Relaxed structures: Co5NiSe8

One point defect at a time was put into Co5NiSe8: Se vacancy (next to 4 Co); Ni-on-Se antisite (next to 4 Co); O interstitial. The perfect cell has 28 atoms. Its lattice was held, and the atoms relaxed.

Co5NiSe8 (I-4m2), relaxed in r2SCAN:
{"group": "I-4m2", "cell": {"a": 6.936, "c": 9.809}, "sites": [["Co", "2d", 0, 0.5, 0.75], ["Co", "8i", 0, 0.2513, 0.3744], ["Ni", "2a", 0, 0, 0], ["Se", "8i", 0, 0.2348, 0.6178], ["Se", "8i", 0, 0.2683, 0.134]]}

Co5NiSe8 (I-4m2), relaxed in PBEsol:
{"group": "I-4m2", "cell": {"a": 6.856, "c": 9.697}, "sites": [["Co", "2d", 0, 0.5, 0.75], ["Co", "8i", 0, 0.2495, 0.3752], ["Ni", "2a", 0, 0, 0], ["Se", "8i", 0, 0.2359, 0.6181], ["Se", "8i", 0, 0.2684, 0.134]]}

A neutral Se vacancy (next to 4 Co) in Co5NiSe8 (I-4m2), 28-atom cell, spin-polarized, relaxed in r2SCAN (doubtful):
27
Lattice="4.9046 -4.9046 0 4.9046 4.9046 0 0 0 9.8092" pbc="T T T"
Se 3.771 -1.13 1.134
Se 6.035 1.134 1.134
Co 6.124 -1.22 1.2
Co 3.669 1.235 1.249
Se 6.188 -3.576 1.343
Se 8.481 -1.283 1.343
Co 2.489 -2.489 2.509
Se 6.229 -1.325 3.571
Se 3.638 1.266 3.589
Co 1.349 1.219 3.684
Co 3.686 3.556 3.684
Se 1.1 -1.1 3.774
Ni 4.915 -0.01 4.907
Se 5.999 -3.759 5.992
Se 8.663 -1.095 5.992
Co 1.216 -1.216 6.137
Co 3.682 -3.682 6.207
Se 3.577 -1.339 6.19
Se 6.244 1.327 6.19
Co 7.35 -2.445 7.34
Se 3.581 -3.581 8.526
Se 1.301 -1.301 8.486
Co 3.658 -1.234 8.577
Co 6.139 1.247 8.577
Se 6.021 -1.116 8.659
Se 3.772 1.132 8.686
Ni 4.894 -4.894 9.807

A neutral Se vacancy (next to 4 Co) in Co5NiSe8 (I-4m2), 28-atom cell, spin-polarized, relaxed in PBEsol:
27
Lattice="4.8483 -4.8483 0 4.8483 4.8483 0 0 0 9.6965" pbc="T T T"
Ni 4.846 -4.846 0.002
Se 3.686 -1.112 1.124
Se 5.961 1.162 1.124
Co 6.029 -1.181 1.165
Se 6.097 -3.515 1.324
Se 8.364 -1.249 1.324
Co 3.606 1.242 1.256
Co 2.442 -2.442 2.463
Se 6.156 -1.308 3.526
Se 3.592 1.257 3.566
Se 1.097 -1.097 3.712
Co 1.328 1.203 3.655
Co 3.646 3.521 3.655
Ni 4.872 -0.024 4.862
Se 5.98 -3.687 5.959
Se 8.535 -1.131 5.959
Co 3.675 -3.675 6.126
Se 3.543 -1.339 6.123
Co 1.198 -1.198 6.062
Se 6.187 1.305 6.123
Co 2.427 2.422 7.268
Se 3.554 -3.554 8.41
Se 1.285 -1.285 8.378
Co 3.628 -1.233 8.478
Se 5.986 -1.138 8.516
Co 6.082 1.22 8.478
Se 3.702 1.146 8.558

A neutral Ni-on-Se antisite (next to 4 Co) in Co5NiSe8 (I-4m2), 28-atom cell, spin-polarized, relaxed in r2SCAN (doubtful):
28
Lattice="4.9046 -4.9046 0 4.9046 4.9046 0 0 0 9.8092" pbc="T T T"
Se 3.775 -1.128 1.13
Se 6.033 1.13 1.13
Co 6.124 -1.22 1.203
Co 3.662 1.243 1.246
Se 6.197 -3.578 1.338
Se 8.482 -1.292 1.338
Co 2.509 -2.509 2.522
Se 6.23 -1.326 3.577
Se 3.595 1.31 3.598
Co 1.257 1.22 3.683
Co 3.685 3.647 3.683
Ni 3.859 -3.859 3.838
Se 1.108 -1.108 3.785
Ni 4.912 -0.007 4.905
Se 5.999 -3.759 5.998
Se 8.664 -1.095 5.998
Co 3.681 -3.681 6.141
Co 1.213 -1.213 6.139
Se 3.577 -1.333 6.193
Se 6.237 1.328 6.193
Co 7.351 -2.447 7.342
Se 3.585 -3.585 8.483
Se 1.303 -1.303 8.485
Co 3.658 -1.23 8.566
Co 6.135 1.247 8.566
Se 6.02 -1.115 8.661
Se 3.771 1.133 8.684
Ni 4.897 -4.897 9.808

A neutral Ni-on-Se antisite (next to 4 Co) in Co5NiSe8 (I-4m2), 28-atom cell, spin-polarized, relaxed in PBEsol:
28
Lattice="4.8483 -4.8483 0 4.8483 4.8483 0 0 0 9.6965" pbc="T T T"
Ni 4.842 -4.842 0.005
Se 3.7 -1.143 1.146
Se 5.991 1.148 1.146
Co 6.034 -1.186 1.162
Co 3.631 1.217 1.212
Se 6.126 -3.529 1.309
Se 8.377 -1.278 1.309
Co 2.481 -2.481 2.492
Se 6.153 -1.304 3.529
Co 1.249 1.203 3.641
Se 3.564 1.284 3.56
Co 3.645 3.599 3.641
Se 1.122 -1.122 3.723
Ni 3.799 -3.799 3.783
Ni 4.861 -0.013 4.86
Se 5.965 -3.682 5.955
Se 8.53 -1.117 5.955
Co 3.649 -3.649 6.079
Se 3.537 -1.311 6.13
Co 1.191 -1.191 6.068
Se 6.16 1.312 6.13
Co 7.265 -2.417 7.255
Se 3.548 -3.548 8.395
Se 1.282 -1.282 8.39
Co 3.627 -1.205 8.486
Se 5.983 -1.135 8.515
Se 3.692 1.157 8.544
Co 6.053 1.221 8.486

A neutral O interstitial in Co5NiSe8 (I-4m2), 28-atom cell, relaxed in r2SCAN:
29
Lattice="4.9046 -4.9046 0 4.9046 4.9046 0 0 0 9.8092" pbc="T T T"
Se 3.74 -1.14 1.146
Se 6.044 1.164 1.146
Co 6.116 -1.211 1.199
Co 3.653 1.251 1.226
Se 6.198 -3.566 1.296
Se 8.471 -1.294 1.296
Co 2.41 -2.41 2.424
Se 3.491 1.413 3.505
Se 6.115 -1.21 3.603
Se 3.702 -3.702 3.721
Co 6.07 -3.607 3.656
Co 8.512 -1.165 3.656
Se 1.105 -1.105 3.72
Ni 4.723 0.182 4.993
Se 5.961 -3.778 6
Se 8.682 -1.056 6
Co 3.673 -3.673 6.129
Co 1.226 -1.226 6.115
Se 3.547 -1.39 6.249
O 3.754 1.151 6.229
Se 6.295 1.358 6.249
Co 2.651 2.254 7.144
Se 3.621 -3.621 8.493
Se 1.347 -1.347 8.494
Co 3.733 -1.274 8.575
Se 6.143 -1.238 8.588
Co 6.178 1.171 8.575
Se 3.823 1.081 8.758
Ni 0.026 -0.026 9.803

A neutral O interstitial in Co5NiSe8 (I-4m2), 28-atom cell, relaxed in PBEsol:
29
Lattice="4.8483 -4.8483 0 4.8483 4.8483 0 0 0 9.6965" pbc="T T T"
Co 6.031 -1.183 1.142
Se 3.681 -1.118 1.139
Se 5.966 1.168 1.139
Co 3.61 1.238 1.218
Se 6.122 -3.519 1.282
Se 8.367 -1.274 1.282
Co 2.375 -2.375 2.406
Se 6.05 -1.201 3.536
Se 3.457 1.391 3.48
Co 6 -3.566 3.621
Co 8.415 -1.151 3.621
Se 3.651 -3.651 3.688
Se 1.088 -1.088 3.685
Ni 4.711 0.137 4.885
Se 5.896 -3.732 5.941
Se 8.58 -1.048 5.941
Co 1.208 -1.208 6.044
Co 3.623 -3.623 6.063
Se 3.514 -1.348 6.171
O 3.706 1.142 6.171
Se 6.197 1.334 6.171
Co 2.585 2.264 7.105
Se 3.585 -3.585 8.402
Se 1.349 -1.349 8.393
Co 3.723 -1.262 8.485
Se 6.09 -1.242 8.46
Co 6.111 1.126 8.485
Se 3.776 1.073 8.65
Ni 0.042 -0.042 9.684
